Relaxed structures: SrTiO3

In SrTiO3, every Ti atom was replaced by Zr or Hf. Each began in the structure of SrTiO3, and the atoms and the lattice relaxed within its symmetry.

SrZrO3 (R3m), unstable to distortion according to a learned potential, relaxed in PBE (VASP):
{"group": "R3m", "cell": {"a": 5.895, "c": 7.286}, "sites": [["O", "9b", 0.0081, 0.504, 0.9826], ["Sr", "3a", 0, 0, 0.0236], ["Zr", "3a", 0, 0, 0.4997]]}

SrHfO3 (R3m), unstable to distortion according to a learned potential, relaxed in PBE (VASP):
{"group": "R3m", "cell": {"a": 5.852, "c": 7.173}, "sites": [["Hf", "3a", 0, 0, 0.4956], ["O", "9b", 0.0025, 0.5012, 0.9908], ["Sr", "3a", 0, 0, 0.0032]]}

SrZrO3 (R3m), held on the lattice of SrTiO3, relaxed in PBE (VASP):
{"group": "R3m", "cell": {"a": 5.581, "c": 6.86}, "sites": [["O", "9b", 0.0123, 0.5061, 0.9856], ["Sr", "3a", 0, 0, 0.0096], ["Zr", "3a", 0, 0, 0.5047]]}
